Relaxed structures: TiS2

In TiS2, a fraction x of the S atoms was replaced by O. Every composition used one cell of 9 atoms with 6 of these sites, and the atoms and the lattice relaxed.

TiS2 (P-3m1), relaxed in vdW-DF2 (SIESTA):
{"group": "P-3m1", "cell": {"a": 3.528, "c": 5.963}, "sites": [["S", "2d", "1/3", "2/3", 0.7607], ["Ti", "1a", 0, 0, 0]]}

Ti3S5O (P31m), relaxed in rVV10 (our DFT code):
{"group": "P31m", "cell": {"a": 5.839, "c": 5.765}, "sites": [["O", "1a", 0, 0, 0.1471], ["S", "2b", "1/3", "2/3", 0.2608], ["S", "3c", 0, 0.6545, 0.7596], ["Ti", "3c", 0, 0.3146, 0.0175]]}

Ti3S5O (P31m), relaxed in HSE06+D3(BJ) (our DFT code):
{"group": "P31m", "cell": {"a": 5.701, "c": 5.547}, "sites": [["O", "1a", 0, 0, 0.1518], ["S", "2b", "1/3", "2/3", 0.2674], ["S", "3c", 0, 0.6552, 0.754], ["Ti", "3c", 0, 0.3152, 0.0171]]}

Ti3S2O4 (C2/m), relaxed in rVV10 (our DFT code):
{"group": "C2/m", "cell": {"a": 5.47, "b": 9.392, "c": 5.544, "beta": 100.94}, "sites": [["O", "8j", 0.2051, 0.1592, 0.1585], ["S", "4i", 0.2063, 0.5, 0.2908], ["Ti", "2a", 0, 0, 0], ["Ti", "4g", 0, 0.3208, 0]]}

Ti3S2O4 (C2/m), relaxed in HSE06+D3(BJ) (our DFT code):
{"group": "C2/m", "cell": {"a": 5.358, "b": 9.22, "c": 5.356, "beta": 100.95}, "sites": [["O", "8j", 0.2049, 0.1598, 0.1613], ["S", "4i", 0.2073, 0.5, 0.2947], ["Ti", "2a", 0, 0, 0], ["Ti", "4g", 0, 0.3204, 0]]}

Ti3S2O4 (C2/m), relaxed in vdW-DF2 (SIESTA):
{"group": "C2/m", "cell": {"a": 5.566, "b": 9.535, "c": 5.68, "beta": 100.99}, "sites": [["O", "8j", 0.2051, 0.1587, 0.1545], ["S", "4i", 0.2049, 0.5, 0.2865], ["Ti", "2a", 0, 0, 0], ["Ti", "4g", 0, 0.3204, 0]]}

Ti3SO5 (P31m), relaxed in rVV10 (our DFT code):
{"group": "P31m", "cell": {"a": 5.324, "c": 5.214}, "sites": [["O", "2b", "1/3", "2/3", 0.8374], ["O", "3c", 0, 0.3171, 0.1895], ["S", "1a", 0, 0, 0.7045], ["Ti", "3c", 0, 0.6563, 0.0174]]}

Ti3SO5 (P31m), relaxed in HSE06+D3(BJ) (our DFT code):
{"group": "P31m", "cell": {"a": 5.223, "c": 5.036}, "sites": [["O", "2b", "1/3", "2/3", 0.8345], ["O", "3c", 0, 0.3187, 0.1922], ["S", "1a", 0, 0, 0.702], ["Ti", "3c", 0, 0.6558, 0.0175]]}

TiO2 (P-3m1), relaxed in r2SCAN+D3(BJ) (our DFT code):
{"group": "P-3m1", "cell": {"a": 2.967, "c": 4.529}, "sites": [["O", "2d", "1/3", "2/3", 0.789], ["Ti", "1a", 0, 0, 0]]}

TiO2 (P-3m1), relaxed in rVV10 (our DFT code):
{"group": "P-3m1", "cell": {"a": 3.005, "c": 4.543}, "sites": [["O", "2d", "1/3", "2/3", 0.2133], ["Ti", "1a", 0, 0, 0]]}

TiO2 (P-3m1), relaxed in HSE06+D3(BJ) (our DFT code):
{"group": "P-3m1", "cell": {"a": 2.949, "c": 4.426}, "sites": [["O", "2d", "1/3", "2/3", 0.7862], ["Ti", "1a", 0, 0, 0]]}

TiO2 (P-3m1), relaxed in vdW-DF2 (SIESTA):
{"group": "P-3m1", "cell": {"a": 3.047, "c": 4.662}, "sites": [["O", "2d", "1/3", "2/3", 0.7911], ["Ti", "1a", 0, 0, 0]]}
